Relaxed structures: TiMnFe4

In TiMnFe4, every Mn atom was replaced by Co or Re. Each began in the structure of TiMnFe4, and the atoms and the lattice relaxed within its symmetry.

TiMnFe4 (F-43m), spin-polarized, relaxed in r2SCAN (VASP) (doubtful):
{"group": "F-43m", "cell": {"a": 6.766}, "sites": [["Fe", "16e", 0.1243, 0.1243, 0.3757], ["Mn", "4d", 0.25, 0.25, 0.75], ["Ti", "4a", 0, 0, 0]]}

TiMnFe4 (F-43m), spin-polarized, relaxed in vdW-DF2 (VASP) (doubtful):
{"group": "F-43m", "cell": {"a": 6.813}, "sites": [["Fe", "16e", 0.1246, 0.1246, 0.6246], ["Mn", "4c", 0.25, 0.25, 0.25], ["Ti", "4a", 0, 0, 0]]}

TiCoFe4 (F-43m), spin-polarized, relaxed in PBEsol (VASP):
{"group": "F-43m", "cell": {"a": 6.519}, "sites": [["Co", "4d", 0.25, 0.25, 0.75], ["Fe", "16e", 0.1249, 0.1249, 0.3751], ["Ti", "4a", 0, 0, 0]]}

TiCoFe4 (F-43m), spin-polarized, relaxed in vdW-DF2 (VASP) (doubtful):
{"group": "F-43m", "cell": {"a": 6.75}, "sites": [["Co", "4c", 0.25, 0.25, 0.25], ["Fe", "16e", 0.1249, 0.1249, 0.6249], ["Ti", "4a", 0, 0, 0]]}

TiReFe4 (F-43m), spin-polarized, relaxed in PBEsol (VASP):
{"group": "F-43m", "cell": {"a": 6.545}, "sites": [["Fe", "16e", 0.1255, 0.1255, 0.3745], ["Re", "4d", 0.25, 0.25, 0.75], ["Ti", "4a", 0, 0, 0]]}

TiReFe4 (F-43m), spin-polarized, relaxed in vdW-DF2 (VASP):
{"group": "F-43m", "cell": {"a": 6.773}, "sites": [["Fe", "16e", 0.1251, 0.1251, 0.6251], ["Re", "4c", 0.25, 0.25, 0.25], ["Ti", "4a", 0, 0, 0]]}

TiReFe4 (F-43m), held on the lattice of TiMnFe4, spin-polarized, relaxed in r2SCAN (VASP):
{"group": "F-43m", "cell": {"a": 6.766}, "sites": [["Fe", "16e", 0.1249, 0.1249, 0.6249], ["Re", "4c", 0.25, 0.25, 0.25], ["Ti", "4a", 0, 0, 0]]}

TiReFe4 (F-43m), held on the lattice of TiMnFe4, spin-polarized, relaxed in PBEsol (VASP):
{"group": "F-43m", "cell": {"a": 6.589}, "sites": [["Fe", "16e", 0.1254, 0.1254, 0.6254], ["Re", "4c", 0.25, 0.25, 0.25], ["Ti", "4a", 0, 0, 0]]}

TiReFe4 (F-43m), held on the lattice of TiMnFe4, spin-polarized, relaxed in vdW-DF2 (VASP) (doubtful):
{"group": "F-43m", "cell": {"a": 6.812}, "sites": [["Fe", "16e", 0.1249, 0.1249, 0.3751], ["Re", "4d", 0.25, 0.25, 0.75], ["Ti", "4a", 0, 0, 0]]}
